Relaxed structures: InAl5N3P3

One point defect at a time was put into InAl5N3P3: P vacancy (next to 1 Al and 3 In); N interstitial. The perfect cell has 48 atoms. Its lattice was held, and the atoms relaxed.

InAl5N3P3 (P3m1), relaxed in r2SCAN:
{"group": "P3m1", "cell": {"a": 3.541, "c": 17.261}, "sites": [["Al", "1a", 0, 0, 0.224], ["Al", "1a", 0, 0, 0.4819], ["Al", "1a", 0, 0, 0.8092], ["Al", "1c", "2/3", "1/3", 0.3531], ["Al", "1c", "2/3", "1/3", 0.6151], ["In", "1c", "2/3", "1/3", 0.0103], ["N", "1a", 0, 0, 0.3742], ["N", "1c", "2/3", "1/3", 0.2453], ["N", "1c", "2/3", "1/3", 0.5054], ["P", "1a", 0, 0, 0.085], ["P", "1a", 0, 0, 0.6719], ["P", "1c", "2/3", "1/3", 0.8647]]}

InAl5N3P3 (P3m1), relaxed in r2SCAN+D3(BJ)+SOC:
{"group": "P3m1", "cell": {"a": 3.522, "c": 17.211}, "sites": [["Al", "1a", 0, 0, 0.191], ["Al", "1a", 0, 0, 0.518], ["Al", "1a", 0, 0, 0.7759], ["Al", "1c", "2/3", "1/3", 0.3851], ["Al", "1c", "2/3", "1/3", 0.6468], ["In", "1c", "2/3", "1/3", 0.9899], ["N", "1a", 0, 0, 0.6259], ["N", "1c", "2/3", "1/3", 0.4948], ["N", "1c", "2/3", "1/3", 0.7547], ["P", "1a", 0, 0, 0.328], ["P", "1a", 0, 0, 0.9147], ["P", "1c", "2/3", "1/3", 0.1351]]}

A neutral P vacancy (next to 1 Al and 3 In) in InAl5N3P3 (P3m1), 48-atom cell, relaxed in r2SCAN:
{"group": "P3m1", "cell": {"a": 7.081, "c": 17.261}, "sites": [["Al", "1a", 0, 0, 0.2517], ["Al", "1a", 0, 0, 0.4781], ["Al", "1a", 0, 0, 0.8088], ["Al", "1b", "1/3", "2/3", 0.3533], ["Al", "1b", "1/3", "2/3", 0.6147], ["Al", "3d", 0.0023, 0.5012, 0.4831], ["Al", "3d", 0.0047, 0.5023, 0.2194], ["Al", "3d", 0.3312, 0.1656, 0.6132], ["Al", "3d", 0.3492, 0.1746, 0.3547], ["Al", "3d", 0.5018, 0.0035, 0.8097], ["In", "1b", "1/3", "2/3", 0.0096], ["In", "3d", 0.2842, 0.1421, 0.0148], ["N", "1a", 0, 0, 0.3689], ["N", "1b", "1/3", "2/3", 0.2454], ["N", "1b", "1/3", "2/3", 0.5037], ["N", "3d", 0.329, 0.1645, 0.5025], ["N", "3d", 0.3304, 0.1652, 0.2458], ["N", "3d", 0.5016, 0.0031, 0.3751], ["P", "1a", 0, 0, 0.6708], ["P", "1b", "1/3", "2/3", 0.8627], ["P", "3d", 0.3325, 0.1663, 0.8658], ["P", "3d", 0.5008, 0.0015, 0.6699], ["P", "3d", 0.5037, 0.0075, 0.0815]]}

A neutral P vacancy (next to 1 Al and 3 In) in InAl5N3P3 (P3m1), 48-atom cell, relaxed in PBEsol:
{"group": "P3m1", "cell": {"a": 7.074, "c": 17.195}, "sites": [["Al", "1b", "1/3", "2/3", 0.2503], ["Al", "1b", "1/3", "2/3", 0.4783], ["Al", "1b", "1/3", "2/3", 0.8089], ["Al", "1c", "2/3", "1/3", 0.354], ["Al", "1c", "2/3", "1/3", 0.6139], ["Al", "3d", 0.1598, 0.3195, 0.3552], ["Al", "3d", 0.1676, 0.3351, 0.6124], ["Al", "3d", 0.3293, 0.1646, 0.81], ["Al", "3d", 0.3354, 0.1677, 0.4828], ["Al", "3d", 0.3379, 0.1689, 0.2211], ["In", "1c", "2/3", "1/3", 0.0102], ["In", "3d", 0.1915, 0.3831, 0.0155], ["N", "1b", "1/3", "2/3", 0.3685], ["N", "1c", "2/3", "1/3", 0.2453], ["N", "1c", "2/3", "1/3", 0.5021], ["N", "3d", 0.1683, 0.3366, 0.2454], ["N", "3d", 0.1686, 0.3372, 0.5009], ["N", "3d", 0.3309, 0.1654, 0.3739], ["P", "1b", "1/3", "2/3", 0.6705], ["P", "1c", "2/3", "1/3", 0.8634], ["P", "3d", 0.1672, 0.3345, 0.867], ["P", "3d", 0.325, 0.1625, 0.0822], ["P", "3d", 0.3317, 0.1658, 0.6699]]}

A neutral P vacancy (next to 1 Al and 3 In) in InAl5N3P3 (P3m1), 48-atom cell, relaxed in r2SCAN+D3(BJ)+SOC:
{"group": "P3m1", "cell": {"a": 7.044, "c": 17.211}, "sites": [["Al", "1a", 0, 0, 0.2508], ["Al", "1a", 0, 0, 0.4782], ["Al", "1a", 0, 0, 0.809], ["Al", "1b", "1/3", "2/3", 0.3532], ["Al", "1b", "1/3", "2/3", 0.6148], ["Al", "3d", 0.0023, 0.5011, 0.4832], ["Al", "3d", 0.0047, 0.5024, 0.2193], ["Al", "3d", 0.3312, 0.1656, 0.6132], ["Al", "3d", 0.3484, 0.1742, 0.3545], ["Al", "3d", 0.5022, 0.0044, 0.8097], ["In", "1b", "1/3", "2/3", 0.0086], ["In", "3d", 0.2835, 0.1418, 0.0151], ["N", "1a", 0, 0, 0.3687], ["N", "1b", "1/3", "2/3", 0.2452], ["N", "1b", "1/3", "2/3", 0.5038], ["N", "3d", 0.329, 0.1645, 0.5024], ["N", "3d", 0.3304, 0.1652, 0.2454], ["N", "3d", 0.5014, 0.0028, 0.3749], ["P", "1a", 0, 0, 0.6712], ["P", "1b", "1/3", "2/3", 0.8623], ["P", "3d", 0.3325, 0.1662, 0.8665], ["P", "3d", 0.5008, 0.0017, 0.6702], ["P", "3d", 0.5034, 0.0069, 0.0816]]}

A neutral N interstitial in InAl5N3P3 (P3m1), 48-atom cell, relaxed in r2SCAN:
49
Lattice="3.5406 -6.1325 0 -7.0812 0 0 0 0 -17.2615" pbc="T T T"
In -1.964 -2.256 -17.051
In 1.206 -3.951 -16.997
P -3.433 -4.238 -16.129
P -5.199 -1.079 -14.787
P 0.06 -4.157 -14.663
P -1.718 -1.083 -14.705
N -3.471 -4.173 -14.272
Al -1.865 -5.125 -13.826
Al 1.983 -5.087 -13.806
Al -3.476 -2.293 -13.835
Al 0.099 -2.069 -13.788
P -1.77 -5.097 -11.425
P 1.799 -5.12 -11.412
P -3.542 -2.096 -11.435
P 0.026 -2.058 -11.323
Al -5.257 -0.999 -10.464
Al -1.802 -1.033 -10.473
Al -3.533 -4.107 -10.398
Al 0.013 -4.137 -10.427
N -5.261 -0.984 -8.559
N -1.82 -1.003 -8.566
N -0.007 -4.157 -8.51
N -3.549 -4.107 -8.5
Al 0.004 -2.01 -8.394
Al -1.779 -5.131 -8.192
Al 1.759 -5.148 -8.208
Al -3.544 -2.026 -8.223
N 0.002 -2.016 -6.556
N -3.549 -2.059 -6.359
N -1.82 -5.096 -6.322
N 1.781 -5.132 -6.343
Al -0.019 -3.972 -6.245
Al -5.387 -1.072 -6.152
Al -1.7 -1.091 -6.172
Al -3.569 -4.073 -6.132
N 0.013 -3.984 -4.398
N -1.722 -1.07 -4.313
N -5.358 -1.043 -4.293
Al 1.638 -5.142 -4.225
N -3.631 -4.057 -4.239
Al -1.721 -5.125 -4.139
Al -3.55 -1.956 -4.058
Al 0.005 -2.057 -3.78
In -3.781 -4.179 -1.899
P 0.777 -5.538 -1.796
P -1.278 -4.693 -1.804
P -3.537 -1.458 -1.562
P 0.136 -2.076 -1.156
In -5.597 -0.277 -0.063

A neutral N interstitial in InAl5N3P3 (P3m1), 48-atom cell, relaxed in PBEsol:
49
Lattice="3.5371 -6.1264 0 -7.0742 0 0 0 0 -17.1951" pbc="T T T"
In -1.962 -2.255 -16.988
In 1.207 -3.949 -16.905
P -3.417 -4.243 -16.076
P -5.183 -1.102 -14.784
P -1.707 -1.065 -14.678
P 0.037 -4.15 -14.611
N -3.467 -4.176 -14.232
Al -1.875 -5.154 -13.785
Al 1.971 -5.071 -13.755
Al -3.456 -2.294 -13.802
Al 0.104 -2.056 -13.736
P -1.777 -5.089 -11.391
P 1.797 -5.115 -11.367
P -3.547 -2.094 -11.411
P 0.024 -2.049 -11.288
Al 0.008 -4.13 -10.39
Al -5.25 -0.993 -10.416
Al -1.81 -1.037 -10.427
Al -3.531 -4.096 -10.348
N -0.009 -4.143 -8.467
N -5.259 -0.988 -8.506
N -1.818 -1.008 -8.513
N -3.549 -4.094 -8.443
Al 0.003 -2.013 -8.357
Al -1.778 -5.122 -8.171
Al 1.754 -5.14 -8.187
Al -3.543 -2.026 -8.186
N 0.002 -2.016 -6.508
N -1.814 -5.093 -6.29
N 1.772 -5.128 -6.311
N -3.546 -2.052 -6.31
Al -0.019 -3.979 -6.221
Al -1.702 -1.084 -6.154
Al -3.565 -4.075 -6.122
Al -5.381 -1.061 -6.133
N 0.01 -3.988 -4.364
N -1.72 -1.066 -4.282
N -5.354 -1.036 -4.261
Al 1.642 -5.141 -4.2
N -3.621 -4.06 -4.215
Al -1.722 -5.118 -4.114
Al -3.547 -1.958 -4.058
Al 0.004 -2.055 -3.789
In -3.767 -4.179 -1.879
P 0.796 -5.524 -1.779
P -1.241 -4.643 -1.772
P -3.551 -1.441 -1.547
P 0.135 -2.109 -1.172
In -5.603 -0.277 -0.09

A neutral N interstitial in InAl5N3P3 (P3m1), 48-atom cell, relaxed in r2SCAN+D3(BJ)+SOC:
49
Lattice="3.5219 -6.1001 0 -7.0438 0 0 0 0 -17.2109" pbc="T T T"
In -1.954 -2.245 -17.002
In 1.198 -3.914 -16.948
P -3.415 -4.218 -16.083
P -5.169 -1.084 -14.755
P -1.71 -1.067 -14.679
P 0.049 -4.136 -14.635
N -3.452 -4.153 -14.233
Al -1.857 -5.109 -13.79
Al 1.965 -5.056 -13.772
Al -3.45 -2.281 -13.799
Al 0.092 -2.058 -13.752
P -1.76 -5.07 -11.405
P 1.787 -5.093 -11.393
P -3.524 -2.084 -11.415
P 0.024 -2.047 -11.31
Al -3.515 -4.086 -10.378
Al 0.013 -4.113 -10.406
Al -5.231 -0.994 -10.443
Al -1.792 -1.027 -10.45
N -3.531 -4.085 -8.484
N -0.006 -4.129 -8.496
N -5.237 -0.983 -8.545
N -1.807 -1 -8.548
Al 0.005 -2.002 -8.367
Al -1.77 -5.104 -8.176
Al 1.751 -5.119 -8.188
Al -3.527 -2.018 -8.206
N 0.003 -2.006 -6.531
N -1.806 -5.07 -6.307
N 1.768 -5.105 -6.324
N -3.53 -2.047 -6.344
Al -0.018 -3.956 -6.215
Al -3.549 -4.051 -6.108
Al -5.353 -1.064 -6.123
Al -1.696 -1.086 -6.146
N 0.013 -3.964 -4.371
N -1.714 -1.065 -4.289
N -5.328 -1.034 -4.267
Al 1.631 -5.119 -4.196
N -3.605 -4.039 -4.217
Al -1.712 -5.095 -4.108
Al -3.53 -1.946 -4.017
Al 0.005 -2.042 -3.752
In -3.764 -4.182 -1.879
P 0.791 -5.516 -1.778
P -1.262 -4.656 -1.783
P -3.529 -1.463 -1.552
P 0.131 -2.043 -1.156
In -5.567 -0.262 -0.05
